Crystal record: Ca2CoZnO2S2 (P3m1)

Ca2CoZnO2S2 was derived from Sr2CoZnO2Se2 (P3m1) by replacing Se by S, then replacing Sr by Ca.

The geometry is from HSE06 (VASP, 520 eV cutoff) under symmetry constraints. Values from r2SCAN (VASP) and the machine-learned potential CHGNet 0.3.0 follow a separate relaxation.

Computing times, on virtual CPUs of a shared Intel Xeon server
Method | k-points | One run
HSE06 (VASP) | 3×3×1 | not given
r2SCAN (VASP) | 8×8×3 | not given
TPSS (Quantum ESPRESSO) | 8×8×3 | 8.1 min on 12 CPUs
B3PW91 (VASP) | 5×5×1 | not given
CHGNet 0.3.0 | n/a | under 1 s on 1 CPU
PBEsol+DMFT (w2dynamics) | 10×10×4 | not given
One run is the wall time to compute the 8-atom cell from scratch, at fixed geometry with those k-points, plus any analysis of its bands, orbitals and charges, which differs between methods. Semilocal runs correct the energies, forces and stresses of HSE06 (VASP) for a coarse k-mesh, and a single run's time leaves them out. DMFT's k-points and times are for primitive cells, which can have fewer atoms, and one run covers its bands and all the iterations of its loop.

The formation energy's elemental references include the S8 molecule. The HSE06 k-mesh is coarse, which can put its gap about 0.1 eV off. The spins were started parallel, and another order may lie lower.

{"space_group": "P3m1 (No. 156)", "abc_angstrom": [3.763, 3.763, 11.33], "angles": [90, 90, 120], "sites": [["O", "1a", 0, 0, 0.0572], ["O", "1a", 0, 0, 0.5535], ["Co", "1a", 0, 0, 0.2228], ["Zn", "1a", 0, 0, 0.7216], ["S", "1b", 0.3333, 0.6667, 0.3006], ["S", "1c", 0.6667, 0.3333, 0.8056], ["Ca", "1b", 0.3333, 0.6667, 0.9947], ["Ca", "1c", 0.6667, 0.3333, 0.4894]]}

Property | HSE06 | r2SCAN | CHGNet 0.3.0
Band gap (eV) | 2.86 | 0.99 | n/a
Formation energy (eV/atom) | −1.997 | −1.997 | n/a
Spin moment per atom (μB) | 0.38 | 0.37 | n/a
Volume per atom (Å³) | 17.36 | 17.05 | 17.28

In HSE06 the valence edge is mainly S p and Co d. WC in the program GPAW disagrees on the band gap, giving 0.00 eV. PBEsol in the program VASP disagrees on the band gap, giving 0.00 eV. Dynamical mean-field theory (PBEsol+DMFT in w2dynamics; U = 8.1 eV and J = 0.88 eV on Co d; a static U of 8 eV on O p and 3 eV on S p) describes the paramagnet at 600 K. Such results depend on U and J, and a gap is typically 0.6 eV off. The paramagnet is an insulator, whose states are 76% Co d just below the gap and 73% just above. It has a gap of about 3.2 eV and unscreened d moments of up to 2.8 μB.

At 0 K, CHGNet 0.3.0 finds no imaginary vibration in a supercell of 32 atoms.